Crystal record: V6Pd16Ge7 (I-42m)

The starting structure is that of Hf6Ni16Ge7 (Fm-3m), with Hf replaced by V, and Ni replaced by Pd.

Method
VASP relaxed the atoms and the lattice in PBE, with PBE PAW potentials (V_pv, Ge_d, Pd), a 520 eV cutoff, Gaussian smearing of 0.1 eV and 4×4×4 k-points along the computed cell's own vectors. The spins are collinear and spin–orbit coupling is left out, so no moment has an orbital part. An atom's moment is the part within a sphere round it, so the atoms' moments needn't add up to the cell's. In a test, such moments on V to Ni lay typically 0.2 to 0.4 μB from measured ordered moments. In a test, a search of spin orders like the one below ended with antiparallel spins for three in four known antiferromagnets, and with parallel ones for seven in eight ferromagnets.

Computing times, on virtual CPUs of a shared Intel Xeon server
Method | k-points | Work | Runs | Total CPU time
PBE (VASP) | 4×4×4 | 1 cell of 29 atoms, relaxed | 22 | 39 h
A total includes any relaxation, mostly from another method's geometry, and further runs for band edges, spin states, other properties or references, whose cells and meshes can differ.

The PBE formation energy is against the pure elements, each relaxed by the same method, and has no fitted corrections. In a test on known compounds, such values lay typically 0.05 eV per atom from measured enthalpies, and over 0.18 in one case of ten. It doesn't show whether the crystal is stable against other compounds.

Structure
The crystal is tetragonal (I-42m). Its 29-atom cell in JSON:
{"lattice_angstrom": [[0.0, 6.0804, 6.1316], [6.0804, 0.0, 6.1316], [6.0804, 6.0804, 0.0]], "species": ["V", "V", "V", "V", "V", "V", "Ge", "Ge", "Ge", "Ge", "Ge", "Ge", "Ge", "Pd", "Pd", "Pd", "Pd", "Pd", "Pd", "Pd", "Pd", "Pd", "Pd", "Pd", "Pd", "Pd", "Pd", "Pd", "Pd"], "fractional": [[0.683, 0.321, 0.317], [0.3929, 0.3929, 0.6071], [0.321, 0.683, 0.679], [0.6071, 0.6071, 0.3929], [0.317, 0.679, 0.321], [0.679, 0.317, 0.683], [0.9961, 0.5013, 0.0039], [0.0, 0.0, 0.5], [0.0, 0.0, 0.0], [0.5, 0.5, 0.0], [0.5013, 0.9961, 0.4987], [0.4987, 0.0039, 0.9961], [0.0039, 0.4987, 0.5013], [0.1166, 0.1138, 0.6486], [0.6563, 0.0224, 0.658], [0.3514, 0.879, 0.8834], [0.9776, 0.3437, 0.342], [0.0224, 0.6563, 0.6633], [0.3367, 0.342, 0.9776], [0.658, 0.6633, 0.0224], [0.6486, 0.121, 0.1138], [0.6633, 0.658, 0.6563], [0.8862, 0.8834, 0.3514], [0.1138, 0.1166, 0.121], [0.879, 0.3514, 0.8862], [0.8834, 0.8862, 0.879], [0.342, 0.3367, 0.3437], [0.121, 0.6486, 0.1166], [0.3437, 0.9776, 0.3367]]}

Spin moments in μB, in the same order of atoms:
PBE: 1.54 0.25 1.54 −0.24 −1.54 −1.54 −0.01 0.00 0.00 0.00 −0.01 0.00 0.00 0.00 0.00 0.00 0.00 0.00 0.00 0.00 0.00 0.00 0.00 0.00 0.00 0.00 0.00 0.00 0.00

Results
Net spin moment of the 29-atom cell: PBE gives 0.00 μB
Formation energy: PBE gives −0.300 eV/atom
Volume: PBE gives 15.63 Å³ per atom

In PBE the state given has antiparallel spins that cancel, and no gap or one of under 0.1 eV. Its spins started with sizes of 2.5 μB on V. The crystal was first relaxed from a start with parallel spins, and two other patterns of signs were then tried at that geometry. The lower lay 65 meV per atom of V below the first state, so it was relaxed in its turn and is the one given. The first had parallel spins, with a net moment of 13.91 μB for this cell. An order that wasn't tried may lie lower. The relaxation kept the symmetry of the atoms and their starting spins. Any distortions of under 0.02 Å were then averaged out. The crystal started in the space group Fm-3m and ended in I-42m. That change may belong to this one state at 0 K, and need not be seen in a sample.